Crystal record: CdMn4Se4Te (Cm)

CdMn4Se4Te was derived from MgZn4Se4Te (Cm; itself made from ZnSe by substitution) by replacing Mg by Cd, then replacing Zn by Mn.

We optimised the atoms and lattice with plane-wave PBEsol in our DFT code, keeping the symmetry. We then ran the hybrid HSE06 (our DFT code) on the result. For comparison we relaxed it with the machine-learned potential MACE-MPA-0.

Computing times, on virtual CPUs of a shared AMD EPYC server
Method | k-points | One run
PBEsol (our DFT code) | 8×8×8 | 4.7 min on 8 CPUs
r2SCAN (VASP) | 8×8×8 | not given
TASK (VASP) | 8×8×8 | not given
HSE06 (our DFT code) | 4×4×4 | 2.8 min on 8 CPUs
HISS (our DFT code) | 4×4×4 | 1.9 min on 8 CPUs
MACE-MPA-0 | n/a | under 1 s on 1 CPU
PBEsol+DMFT (w2dynamics) | 8×8×8 | not given
One run is the wall time to compute the 10-atom cell from scratch, at fixed geometry with those k-points, plus any analysis of its bands, orbitals and charges, which differs between methods. DMFT's k-points and times are for primitive cells, which can have fewer atoms, and one run covers its bands and all the iterations of its loop.

Spin-orbit coupling is left out of the properties listed below, though the crystal holds Te. The formation energy's elemental references include antiferromagnetic fcc Mn. Bulk CdMn4Se4Te was computed with parallel spins. At its relaxed geometry under PBEsol, the lower of two antiparallel starts ends about 210 meV per magnetic atom lower, so the moment, gap and stability given are not the ground state's.

The crystal is monoclinic (Cm). Its primitive cell in POSCAR format:
CdMn4Se4Te
1.0
0 -4.2137 0
-6.98 2.1068 0.0064
-1.8954 2.1068 -8.9647
Cd Mn Se Te
1 4 4 1
Direct
0.1955 0.5969 0.7942
0.9998 0.9943 0.0052
0.612 0.8254 0.3987
0.7905 0.3956 0.1853
0.4018 0.1878 0.6158
0.5971 0.0496 0.1446
0.2015 0.8609 0.5421
0.804 0.655 0.953
0.9941 0.2317 0.7566
0.4037 0.4529 0.3545

Band gap (eV): PBEsol gives 0.00, HSE06 gives 1.37
Formation energy (eV/atom): PBEsol gives −0.183, MACE-MPA-0 gives −0.409
Spin moment per atom (μB): PBEsol gives 1.98, HSE06 gives 2.00
Volume per atom (Å³): PBEsol gives 26.37, MACE-MPA-0 gives 28.48

It has no band gap in PBEsol. The hybrid HISS in our DFT code disagrees on the band gap, giving 1.78 eV. Dynamical mean-field theory (PBEsol+DMFT in w2dynamics; U = 6 eV and J = 0.76 eV on Mn d; a static U of 3 eV on Se p and 2 eV on Te p) describes the paramagnet at 600 K. Such results depend on U and J, and a gap is typically 0.6 eV off. The paramagnet is an insulator, whose gap is set by a wide band with few states. It has a gap of about 1.7 eV and unscreened d moments of up to 4.8 μB.

At 0 K, MACE-MPA-0 finds no imaginary vibration in a supercell of 80 atoms.